Magnetic moments of W5Re12Mn12 (R3m)

The starting structure is that of Mo5Re24 (I-43m), with the Re on one of its sites replaced by Mn, and Mo replaced by W.

VASP relaxed the atoms and the lattice in PBE, with PBE PAW potentials (Mn_pv, W_sv, Re), a 520 eV cutoff, Gaussian smearing of 0.1 eV and 4×4×4 k-points along the computed cell's own vectors. The spins are collinear and spin–orbit coupling is left out, so no moment has an orbital part. An atom's moment is the part within a sphere round it, so the atoms' moments needn't add up to the cell's. In a test, such moments on V to Ni lay typically 0.2 to 0.4 μB from measured ordered moments. In a test, a search of spin orders like the one below ended with antiparallel spins for three in four known antiferromagnets, and with parallel ones for seven in eight ferromagnets.

Computing times, on virtual CPUs of a shared Intel Xeon server
Method | k-points | Work | Runs | Total CPU time
PBE (VASP) | 4×4×4 | 1 cell of 29 atoms, relaxed | 7 | 54 h
A total includes any relaxation, mostly from another method's geometry, and further runs for band edges, spin states, other properties or references, whose cells and meshes can differ.

The relaxed crystal lies within 0.1 Å of the higher symmetry I-43m. In a test of crystals so near a higher symmetry, about one in twenty had stopped over 1 meV per atom short of its minimum. The PBE formation energy is against the pure elements, each relaxed by the same method, and has no fitted corrections. In a test on known compounds, such values lay typically 0.05 eV per atom from measured enthalpies, and over 0.18 in one case of ten.

The crystal is trigonal, R3m (No. 160, hexagonal axes), with a = 13.162 Å, c = 8.050 Å. These and the sites are of the conventional cell, and the computed one has 29 atoms.

Element | Site | Position | Spin moment in PBE (μB)
Mn | 18c | 0.3725, 0.0281, 0.0296 | 1.03
Mn | 9b | 0.1056, 0.2112, 0.4917 | −1.49
Mn | 9b | 0.1984, 0.3968, 0.1177 | −0.34
W | 3a | 0, 0, 0.9971 | −0.01
W | 9b | 0.4262, 0.2131, 0.2125 | −0.02
W | 3a | 0, 0, 0.3612 | 0.04
Re | 18c | 0.0038, 0.1957, 0.1967 | −0.05
Re | 9b | 0.5997, 0.1994, 0.0099 | 0.03
Re | 9b | 0.5378, 0.0755, 0.2628 | 0.04

Property | Method and value
Net spin moment of the 29-atom cell | PBE gives 0.60 μB
Formation energy | PBE gives 0.083 eV/atom
Volume | PBE gives 13.88 Å³ per atom

In PBE the state given has antiparallel spins that don't cancel, and no gap or one of under 0.1 eV. Its spins started with sizes of 4 μB on Mn. The crystal was first relaxed from a start with parallel spins, and one other pattern of signs was then tried at that geometry. That lay 7 meV per atom of Mn below the first state, so it was relaxed in its turn and is the one given. The first had parallel spins, with a net moment of 11.07 μB for this cell. So small a difference leaves the true order open. The relaxation kept the symmetry of the atoms and their starting spins. Any distortions of under 0.02 Å were then averaged out. The crystal started in the space group I-43m and ended in R3m. That change may belong to this one state at 0 K, and need not be seen in a sample.

As the formation energy is positive, the crystal is unstable against its elements in this method.